Relaxed structures: Ga2TeSe

In Ga2TeSe, every Ga atom was replaced by Al or Hg. Each began in the structure of Ga2TeSe, and the atoms and the lattice relaxed within its symmetry.

Hg2TeSe (Fmmm), unstable to distortion according to a learned potential, relaxed in PBE (GPAW):
{"group": "Fmmm", "cell": {"a": 7.47, "b": 9.079, "c": 13.479}, "sites": [["Hg", "8f", 0.25, 0.25, 0.25], ["Hg", "8g", 0.2473, 0, 0], ["Se", "8h", 0, 0.2079, 0.5], ["Te", "8i", 0, 0, 0.1801]]}

Al2TeSe (Fmmm), held on the lattice of Ga2TeSe, relaxed in PBE (GPAW):
{"group": "Fmmm", "cell": {"a": 6.565, "b": 11.328, "c": 11.442}, "sites": [["Al", "8f", 0.25, 0.25, 0.25], ["Al", "8g", 0.2334, 0, 0.5], ["Se", "8h", 0, 0.1669, 0.5], ["Te", "8i", 0, 0, 0.1758]]}
